Relaxed structures: RuWMoO8

Biaxial strain was applied to RuWMoO8 in the (100) plane. Positive strain is tensile. Indices refer to the conventional cell of the ordered crystal (Cm). The atoms and the rest of the lattice relaxed, so that the only stress is the imposed one.

RuWMoO8 (Cm), -1.5% biaxial strain in the (100) plane, relaxed in PBEsol (VASP):
{"group": "Amm2", "cell": {"a": 3.694, "b": 3.768, "c": 20.418}, "sites": [["Mo", "2b", 0.5, 0, 0.5081], ["O", "2a", 0, 0, 0.3064], ["O", "2a", 0, 0, 0.496], ["O", "2a", 0, 0, 0.6888], ["O", "2b", 0.5, 0, 0.2101], ["O", "2b", 0.5, 0, 0.401], ["O", "2b", 0.5, 0, 0.5948], ["O", "2b", 0.5, 0, 0.7923], ["O", "2b", 0.5, 0, 0.999], ["Ru", "2b", 0.5, 0, 0.6885], ["W", "2b", 0.5, 0, 0.3149]]}

RuWMoO8 (Cm), -0.75% biaxial strain in the (100) plane, relaxed in PBEsol (VASP):
{"group": "Cm", "cell": {"a": 20.309, "b": 3.797, "c": 3.722, "beta": 90.0}, "sites": [["Mo", "2a", 0.0074, 0.5, 0.9677], ["O", "2a", 0.0947, 0.5, 0.9679], ["O", "2a", 0.1892, 0.5, 0.4679], ["O", "2a", 0.2097, 0, 0.9679], ["O", "2a", 0.2929, 0.5, 0.9679], ["O", "2a", 0.3067, 0, 0.4679], ["O", "2a", 0.4008, 0, 0.9679], ["O", "2a", 0.4967, 0, 0.4679], ["O", "2a", 0.4991, 0.5, 0.968], ["Ru", "2a", 0.1885, 0.5, 0.968], ["W", "2a", 0.3141, 0, 0.968]]}

RuWMoO8 (Cm), +0.75% biaxial strain in the (100) plane, relaxed in PBEsol (VASP):
{"group": "Cm", "cell": {"a": 20.117, "b": 3.854, "c": 3.778, "beta": 90.05}, "sites": [["Mo", "2a", 0.0063, 0.5, 0.0053], ["O", "2a", 0.0944, 0.5, 0.0297], ["O", "2a", 0.1898, 0.5, 0.5345], ["O", "2a", 0.2095, 0, 0.0342], ["O", "2a", 0.2939, 0.5, 0.0357], ["O", "2a", 0.3075, 0, 0.5358], ["O", "2a", 0.4007, 0, 0.0341], ["O", "2a", 0.4977, 0, 0.5336], ["O", "2a", 0.4986, 0.5, 0.0377], ["Ru", "2a", 0.1887, 0.5, 0.0355], ["W", "2a", 0.3127, 0, 0.0369]]}

RuWMoO8 (Cm), +1.5% biaxial strain in the (100) plane, relaxed in PBEsol (VASP):
{"group": "Cm", "cell": {"a": 20.039, "b": 3.883, "c": 3.806, "beta": 90.05}, "sites": [["Mo", "2a", 0.0058, 0.5, 0.9991], ["O", "2a", 0.0944, 0.5, 0.0291], ["O", "2a", 0.1901, 0.5, 0.5352], ["O", "2a", 0.2094, 0, 0.0348], ["O", "2a", 0.2944, 0.5, 0.0372], ["O", "2a", 0.3076, 0, 0.5372], ["O", "2a", 0.4007, 0, 0.0346], ["O", "2a", 0.498, 0, 0.5334], ["O", "2a", 0.4985, 0.5, 0.036], ["Ru", "2a", 0.1889, 0.5, 0.0367], ["W", "2a", 0.3122, 0, 0.0397]]}

RuWMoO8 (Cm), +1.5% biaxial strain in the (100) plane, other dimensions held, relaxed in PBEsol (VASP):
{"group": "Cm", "cell": {"a": 20.204, "b": 3.883, "c": 3.806, "beta": 90.05}, "sites": [["Mo", "2a", 0.0064, 0.5, 0.0012], ["O", "2a", 0.0943, 0.5, 0.0294], ["O", "2a", 0.1897, 0.5, 0.5343], ["O", "2a", 0.2099, 0, 0.0341], ["O", "2a", 0.2936, 0.5, 0.036], ["O", "2a", 0.3077, 0, 0.5361], ["O", "2a", 0.4003, 0, 0.0342], ["O", "2a", 0.4981, 0, 0.5355], ["O", "2a", 0.4988, 0.5, 0.0384], ["Ru", "2a", 0.1888, 0.5, 0.0356], ["W", "2a", 0.3124, 0, 0.0381]]}
